In2PCl (Fmmm)

The starting structure is that of InTe (I4/mcm), with Te replaced by equal parts of P and Cl in one ordered arrangement.

PBEsol: plane-wave DFT (VASP), gave the structure
MACE-MPA-0: machine-learned potential, relaxed for itself

Computing times, on virtual CPUs of a shared server
Method | k-points | One run
PBEsol (VASP) | 7×7×7 | 2.1 min on 2 CPUs
SCAN (VASP) | 7×7×7 | 7.3 min on 4 CPUs
MACE-MPA-0 | n/a | under 1 s on 1 CPU
One run is the wall time to compute the 8-atom cell from scratch, at fixed geometry with those k-points, plus any analysis of its bands, orbitals and charges, which differs between methods.

A machine-learned potential finds that this structure, once disturbed, distorts and gains at least 29 meV per atom. The density of states is a broadened average over interpolated bands, and can be 20% or more from the value at the Fermi level itself. The formation energy's elemental references include orthorhombic P.

The crystal is orthorhombic (Fmmm). Its primitive cell in POSCAR format:
In2PCl
1.0
0 5.7564 4.6032
3.6098 0 4.6032
3.6098 5.7564 0
P Cl In
2 2 4
Direct
0.6876 0.3124 0.6876
0.3124 0.6876 0.3124
0.1826 0.1826 0.8174
0.8174 0.8174 0.1826
0.25 0.25 0.25
0.75 0.75 0.75
0.7124 0.2876 0.2876
0.2876 0.7124 0.7124

Property | PBEsol | MACE-MPA-0
Formation energy (eV/atom) | −0.208 | −0.280
Volume per atom (Å³) | 23.91 | 27.24
Density of states at E_F (states/eV per atom) | 0.37 | n/a

It has no band gap in PBEsol, and the states at the Fermi level are mainly In s, P p and In p.

At 0 K, MACE-MPA-0 finds it unstable, with imaginary vibration at the zone centre (down to 61i cm⁻¹).